Relaxed structures: Ga2AsSb

In Ga2AsSb, every Ga atom was replaced by B or In. Each began in the structure of Ga2AsSb, and the atoms and the lattice relaxed within its symmetry.

Ga2AsSb (P-4m2), relaxed in PBE+D4 (CP2K):
{"group": "P-4m2", "cell": {"a": 4.185, "c": 5.911}, "sites": [["As", "1a", 0, 0, 0], ["Ga", "2g", 0, 0.5, 0.2304], ["Sb", "1c", 0.5, 0.5, 0.5]]}

B2AsSb (P-4m2), relaxed in SCAN (GPAW):
{"group": "P-4m2", "cell": {"a": 3.537, "c": 5.027}, "sites": [["As", "1a", 0, 0, 0], ["B", "2g", 0, 0.5, 0.2304], ["Sb", "1c", 0.5, 0.5, 0.5]]}

B2AsSb (P-4m2), relaxed in PBE+D4 (CP2K):
{"group": "P-4m2", "cell": {"a": 3.541, "c": 5.023}, "sites": [["As", "1a", 0, 0, 0], ["B", "2g", 0, 0.5, 0.2296], ["Sb", "1c", 0.5, 0.5, 0.5]]}

In2AsSb (P-4m2), relaxed in PBE+D4 (CP2K):
{"group": "P-4m2", "cell": {"a": 4.491, "c": 6.345}, "sites": [["As", "1a", 0, 0, 0], ["In", "2g", 0, 0.5, 0.2331], ["Sb", "1c", 0.5, 0.5, 0.5]]}
